Relaxed structures: HfVGa

In HfVGa, one V atom in 12 was replaced by Ti or W. All runs used one cell of 36 atoms, in which the atoms and the lattice relaxed.

HfVGa (Imma), relaxed in r2SCAN:
{"group": "Imma", "cell": {"a": 4.999, "b": 5.264, "c": 7.477}, "sites": [["Ga", "4a", 0, 0, 0], ["Hf", "4e", 0, 0.25, 0.3859], ["V", "4d", 0.25, 0.25, 0.75]]}

HfVGa (started in Imma), relaxed in PBEsol (doubtful: it relaxed to a cell whose proportions differ from the given one's by over 8%):
{"group": "C2/m", "cell": {"a": 8.9, "b": 5.258, "c": 4.944, "beta": 123.73}, "sites": [["Ga", "4e", 0.25, 0.25, 0], ["Hf", "4i", 0.1357, 0.5, 0.3858], ["V", "2a", 0, 0, 0], ["V", "2c", 0, 0, 0.5]]}

HfVGa (started in Imma), relaxed in HSE06:
{"group": "C2/m", "cell": {"a": 9.025, "b": 5.259, "c": 5.007, "beta": 123.69}, "sites": [["Ga", "4e", 0.25, 0.25, 0], ["Hf", "4i", 0.1372, 0, 0.3873], ["V", "2b", 0, 0.5, 0], ["V", "2d", 0, 0.5, 0.5]]}

Ti substituting for V in HfVGa (Imma), 1 in 12, relaxed in r2SCAN:
{"group": "C2/m", "cell": {"a": 9.02, "b": 15.825, "c": 9.016, "beta": 112.62}, "sites": [["Ga", "4e", 0.25, 0.25, 0], ["Ga", "4f", 0.25, 0.25, 0.5], ["Ga", "8j", 0.2467, 0.0836, 0.9996], ["Ga", "8j", 0.2499, 0.4166, 0.5011], ["Hf", "4i", 0.0571, 0.5, 0.69], ["Hf", "4i", 0.0577, 0, 0.1927], ["Hf", "8j", 0.0567, 0.3322, 0.1947], ["Hf", "8j", 0.0573, 0.1666, 0.6932], ["Ti", "2b", 0, 0.5, 0], ["V", "2c", 0, 0, 0.5], ["V", "4g", 0, 0.1678, 0], ["V", "4h", 0, 0.3333, 0.5], ["V", "4i", 0.2417, 0, 0.745], ["V", "8j", 0.2489, 0.1672, 0.2496]]}

Ti substituting for V in HfVGa (Imma), 1 in 12, relaxed in PBEsol (doubtful: it relaxed to a cell whose proportions differ from the given one's by over 8%):
{"group": "C2/m", "cell": {"a": 8.932, "b": 15.81, "c": 8.919, "beta": 112.65}, "sites": [["Ga", "4e", 0.25, 0.25, 0], ["Ga", "4f", 0.25, 0.25, 0.5], ["Ga", "8j", 0.2466, 0.4164, 0.9996], ["Ga", "8j", 0.2499, 0.0834, 0.5008], ["Hf", "4i", 0.057, 0, 0.69], ["Hf", "4i", 0.0581, 0.5, 0.1926], ["Hf", "8j", 0.0565, 0.1676, 0.1944], ["Hf", "8j", 0.0573, 0.3333, 0.693], ["Ti", "2a", 0, 0, 0], ["V", "2d", 0, 0.5, 0.5], ["V", "4g", 0, 0.3322, 0], ["V", "4h", 0, 0.1667, 0.5], ["V", "4i", 0.2418, 0.5, 0.7453], ["V", "8j", 0.249, 0.3329, 0.2496]]}

Ti substituting for V in HfVGa (Imma), 1 in 12, relaxed in HSE06:
{"group": "C2/m", "cell": {"a": 9.036, "b": 15.827, "c": 9.063, "beta": 112.81}, "sites": [["Ga", "4e", 0.25, 0.25, 0], ["Ga", "4f", 0.25, 0.25, 0.5], ["Ga", "8j", 0.247, 0.0837, 0.0003], ["Ga", "8j", 0.2497, "5/12", 0.5013], ["Hf", "4i", 0.0563, 0, 0.1934], ["Hf", "4i", 0.057, 0.5, 0.6904], ["Hf", "8j", 0.0562, 0.3317, 0.196], ["Hf", "8j", 0.0568, 0.1663, 0.6942], ["Ti", "2b", 0, 0.5, 0], ["V", "2c", 0, 0, 0.5], ["V", "4g", 0, 0.1681, 0], ["V", "4h", 0, 0.3333, 0.5], ["V", "4i", 0.2404, 0, 0.7441], ["V", "8j", 0.2481, 0.1672, 0.2496]]}

W substituting for V in HfVGa (Imma), 1 in 12, relaxed in r2SCAN:
{"group": "C2/m", "cell": {"a": 9.029, "b": 15.767, "c": 8.998, "beta": 112.2}, "sites": [["Ga", "4e", 0.25, 0.25, 0], ["Ga", "4f", 0.25, 0.25, 0.5], ["Ga", "8j", 0.2451, 0.0836, 0.0003], ["Ga", "8j", 0.2497, 0.4167, 0.4992], ["Hf", "4i", 0.0574, 0.5, 0.6932], ["Hf", "4i", 0.0596, 0, 0.1941], ["Hf", "8j", 0.0557, 0.1669, 0.6924], ["Hf", "8j", 0.0579, 0.3333, 0.1918], ["V", "2c", 0, 0, 0.5], ["V", "4g", 0, 0.1678, 0], ["V", "4h", 0, 0.3339, 0.5], ["V", "4i", 0.2453, 0, 0.7483], ["V", "8j", 0.2491, 0.3331, 0.7486], ["W", "2b", 0, 0.5, 0]]}

W substituting for V in HfVGa (Imma), 1 in 12, relaxed in PBEsol (doubtful: it relaxed to a cell whose proportions differ from the given one's by over 8%):
{"group": "C2/m", "cell": {"a": 8.939, "b": 15.754, "c": 8.904, "beta": 112.29}, "sites": [["Ga", "4e", 0.25, 0.25, 0], ["Ga", "4f", 0.25, 0.25, 0.5], ["Ga", "8j", 0.2447, 0.0837, 0.9999], ["Ga", "8j", 0.2497, 0.4167, 0.4994], ["Hf", "4i", 0.0574, 0.5, 0.6933], ["Hf", "4i", 0.0597, 0, 0.1939], ["Hf", "8j", 0.0557, 0.167, 0.6922], ["Hf", "8j", 0.0577, 0.3334, 0.1917], ["V", "2c", 0, 0, 0.5], ["V", "4g", 0, 0.1681, 0], ["V", "4h", 0, 0.3337, 0.5], ["V", "4i", 0.244, 0, 0.7475], ["V", "8j", 0.2493, 0.3332, 0.7487], ["W", "2b", 0, 0.5, 0]]}

W substituting for V in HfVGa (Imma), 1 in 12, relaxed in HSE06:
{"group": "C2/m", "cell": {"a": 9.058, "b": 15.743, "c": 9.035, "beta": 112.28}, "sites": [["Ga", "4e", 0.25, 0.25, 0], ["Ga", "4f", 0.25, 0.25, 0.5], ["Ga", "8j", 0.2455, 0.4164, 0.001], ["Ga", "8j", 0.2499, 0.0834, 0.4992], ["Hf", "4i", 0.0562, 0, 0.693], ["Hf", "4i", 0.0597, 0.5, 0.1947], ["Hf", "8j", 0.0547, 0.3333, 0.6933], ["Hf", "8j", 0.0583, 0.167, 0.1924], ["V", "2d", 0, 0.5, 0.5], ["V", "4g", 0, 0.3324, 0], ["V", "4h", 0, 0.1658, 0.5], ["V", "4i", 0.2448, 0.5, 0.748], ["V", "8j", 0.249, 0.1669, 0.7484], ["W", "2a", 0, 0, 0]]}
